Relaxed structures: W2Nb3

Biaxial strain was applied to W2Nb3 in the (001) plane. Positive strain is tensile. Indices refer to the conventional cell of the ordered crystal (Fmmm). On the cubic axes of the simpler crystal in which Nb and W aren't told apart, (001) is of the type {110}. The atoms and the rest of the lattice relaxed, so that the only stress is the imposed one.

W2Nb3 (Fmmm), -1% biaxial strain in the (001) plane, relaxed in PBEsol (VASP):
{"group": "Fmmm", "cell": {"a": 3.172, "b": 4.485, "c": 23.212}, "sites": [["Nb", "4b", 0, 0, 0.5], ["Nb", "8i", 0, 0, 0.1042], ["W", "8i", 0, 0, 0.2971]]}

W2Nb3 (Fmmm), +1% biaxial strain in the (001) plane, relaxed in PBEsol (VASP):
{"group": "Fmmm", "cell": {"a": 3.236, "b": 4.576, "c": 22.68}, "sites": [["Nb", "4b", 0, 0, 0.5], ["Nb", "8i", 0, 0, 0.1037], ["W", "8i", 0, 0, 0.2973]]}

W2Nb3 (Fmmm), +2% biaxial strain in the (001) plane, relaxed in PBEsol (VASP):
{"group": "Fmmm", "cell": {"a": 3.268, "b": 4.621, "c": 22.437}, "sites": [["Nb", "4b", 0, 0, 0.5], ["Nb", "8i", 0, 0, 0.1034], ["W", "8i", 0, 0, 0.2974]]}

W2Nb3 (Fmmm), +2% biaxial strain in the (001) plane, other dimensions held, relaxed in PBEsol (VASP):
{"group": "Fmmm", "cell": {"a": 3.268, "b": 4.621, "c": 22.939}, "sites": [["Nb", "4b", 0, 0, 0.5], ["Nb", "8i", 0, 0, 0.1043], ["W", "8i", 0, 0, 0.2969]]}
